Relaxed structures: SiC

In SiC, one Si atom in 18 was replaced by Ga or In. All runs used one cell of 36 atoms, in which the atoms and the lattice relaxed.

Ga substituting for Si in SiC (P63mc), 1 in 18, spin-polarized, relaxed in PBEsol (VASP):
{"group": "R3m", "cell": {"a": 9.254, "c": 15.238}, "sites": [["C", "3a", 0, 0, 0.1528], ["C", "3a", 0, 0, 0.4792], ["C", "3a", 0, 0, 0.8194], ["C", "9b", 0.0998, 0.5499, 0.3223], ["C", "9b", 0.1098, 0.5549, 0.9852], ["C", "9b", 0.1107, 0.5554, 0.6529], ["C", "18c", 0.0001, 0.3327, 0.4866], ["Ga", "3a", 0, 0, 0.6096], ["Si", "3a", 0, 0, 0.278], ["Si", "3a", 0, 0, 0.9445], ["Si", "9b", 0.1096, 0.5548, 0.4447], ["Si", "9b", 0.1107, 0.5554, 0.778], ["Si", "9b", 0.111, 0.2219, 0.4434], ["Si", "18c", 0.0002, 0.3342, 0.2779]]}

In substituting for Si in SiC (P63mc), 1 in 18, spin-polarized, relaxed in PBEsol (VASP):
{"group": "R3m", "cell": {"a": 9.299, "c": 15.337}, "sites": [["C", "3a", 0, 0, 0.1525], ["C", "3a", 0, 0, 0.486], ["C", "3a", 0, 0, 0.804], ["C", "9b", 0.0855, 0.5428, 0.6591], ["C", "9b", 0.1085, 0.5543, 0.3175], ["C", "9b", 0.1106, 0.5553, 0.9864], ["C", "18c", 0.0001, 0.3317, 0.8204], ["In", "3a", 0, 0, 0.9422], ["Si", "3a", 0, 0, 0.278], ["Si", "3a", 0, 0, 0.6112], ["Si", "9b", 0.1072, 0.5536, 0.7797], ["Si", "9b", 0.11, 0.555, 0.4415], ["Si", "9b", 0.1106, 0.5553, 0.1115], ["Si", "18c", 0.0004, 0.3324, 0.2778]]}
